Relaxed structures: LiPt2

In LiPt2, every Pt atom was replaced by Ni, Pd, Ag or Au. Each began in the structure of LiPt2, and the atoms and the lattice relaxed within its symmetry.

LiPt2 (Fd-3m), relaxed in LDA (GPAW):
{"group": "Fd-3m", "origin": 2, "cell": {"a": 7.281}, "sites": [["Li", "8b", 0.125, 0.125, 0.625], ["Pt", "16c", 0, 0, 0]]}

LiPt2 (Fd-3m), relaxed in OFR2 (VASP):
{"group": "Fd-3m", "origin": 2, "cell": {"a": 7.35}, "sites": [["Li", "8b", 0.125, 0.125, 0.625], ["Pt", "16c", 0, 0, 0]]}

LiPt2 (Fd-3m), relaxed in HSE03 (VASP):
{"group": "Fd-3m", "origin": 2, "cell": {"a": 7.378}, "sites": [["Li", "8b", 0.125, 0.125, 0.625], ["Pt", "16c", 0, 0, 0]]}

LiNi2 (Fd-3m), relaxed in LDA (GPAW):
{"group": "Fd-3m", "origin": 2, "cell": {"a": 6.495}, "sites": [["Li", "8b", 0.125, 0.125, 0.625], ["Ni", "16c", 0, 0, 0]]}

LiNi2 (Fd-3m), relaxed in OFR2 (VASP):
{"group": "Fd-3m", "origin": 2, "cell": {"a": 6.562}, "sites": [["Li", "8b", 0.125, 0.125, 0.625], ["Ni", "16c", 0, 0, 0]]}

LiPd2 (Fd-3m), relaxed in LDA (GPAW):
{"group": "Fd-3m", "origin": 2, "cell": {"a": 7.224}, "sites": [["Li", "8b", 0.125, 0.125, 0.625], ["Pd", "16c", 0, 0, 0]]}

LiPd2 (Fd-3m), relaxed in OFR2 (VASP):
{"group": "Fd-3m", "origin": 2, "cell": {"a": 7.296}, "sites": [["Li", "8b", 0.125, 0.125, 0.625], ["Pd", "16c", 0, 0, 0]]}

LiPd2 (Fd-3m), relaxed in HSE06 (VASP):
{"group": "Fd-3m", "origin": 2, "cell": {"a": 7.362}, "sites": [["Li", "8b", 0.125, 0.125, 0.625], ["Pd", "16c", 0, 0, 0]]}

LiAg2 (Fd-3m), relaxed in PBEsol (VASP):
{"group": "Fd-3m", "origin": 2, "cell": {"a": 7.655}, "sites": [["Ag", "16c", 0, 0, 0], ["Li", "8b", 0.125, 0.125, 0.625]]}

LiAg2 (Fd-3m), relaxed in LDA (GPAW):
{"group": "Fd-3m", "origin": 2, "cell": {"a": 7.553}, "sites": [["Ag", "16c", 0, 0, 0], ["Li", "8b", 0.125, 0.125, 0.625]]}

LiAg2 (Fd-3m), relaxed in r2SCAN (GPAW):
{"group": "Fd-3m", "origin": 2, "cell": {"a": 7.736}, "sites": [["Ag", "16c", 0, 0, 0], ["Li", "8b", 0.125, 0.125, 0.625]]}

LiAg2 (Fd-3m), relaxed in OFR2 (VASP):
{"group": "Fd-3m", "origin": 2, "cell": {"a": 7.663}, "sites": [["Ag", "16c", 0, 0, 0], ["Li", "8b", 0.125, 0.125, 0.625]]}

LiAg2 (Fd-3m), relaxed in HSE03 (VASP):
{"group": "Fd-3m", "origin": 2, "cell": {"a": 7.812}, "sites": [["Ag", "16c", 0, 0, 0], ["Li", "8b", 0.125, 0.125, 0.625]]}

LiAg2 (Fd-3m), relaxed in HSE06 (VASP):
{"group": "Fd-3m", "origin": 2, "cell": {"a": 7.807}, "sites": [["Ag", "16c", 0, 0, 0], ["Li", "8b", 0.125, 0.125, 0.625]]}

LiAu2 (Fd-3m), relaxed in LDA (GPAW):
{"group": "Fd-3m", "origin": 2, "cell": {"a": 7.647}, "sites": [["Au", "16c", 0, 0, 0], ["Li", "8b", 0.125, 0.125, 0.625]]}

LiAu2 (Fd-3m), relaxed in OFR2 (VASP):
{"group": "Fd-3m", "origin": 2, "cell": {"a": 7.672}, "sites": [["Au", "16c", 0, 0, 0], ["Li", "8b", 0.125, 0.125, 0.625]]}

LiAu2 (Fd-3m), relaxed in HSE06 (VASP):
{"group": "Fd-3m", "origin": 2, "cell": {"a": 7.747}, "sites": [["Au", "16c", 0, 0, 0], ["Li", "8b", 0.125, 0.125, 0.625]]}

LiAu2 (Fd-3m), held on the lattice of LiPt2, relaxed in PBEsol (VASP):
{"group": "Fd-3m", "origin": 2, "cell": {"a": 7.343}, "sites": [["Au", "16c", 0, 0, 0], ["Li", "8b", 0.125, 0.125, 0.625]]}

LiAu2 (Fd-3m), held on the lattice of LiPt2, relaxed in LDA (GPAW):
{"group": "Fd-3m", "origin": 2, "cell": {"a": 7.282}, "sites": [["Au", "16c", 0, 0, 0], ["Li", "8b", 0.125, 0.125, 0.625]]}

LiAu2 (Fd-3m), held on the lattice of LiPt2, relaxed in OFR2 (VASP):
{"group": "Fd-3m", "origin": 2, "cell": {"a": 7.35}, "sites": [["Au", "16c", 0, 0, 0], ["Li", "8b", 0.125, 0.125, 0.625]]}

LiAu2 (Fd-3m), held on the lattice of LiPt2, relaxed in HSE06 (VASP):
{"group": "Fd-3m", "origin": 2, "cell": {"a": 7.373}, "sites": [["Au", "16c", 0, 0, 0], ["Li", "8b", 0.125, 0.125, 0.625]]}
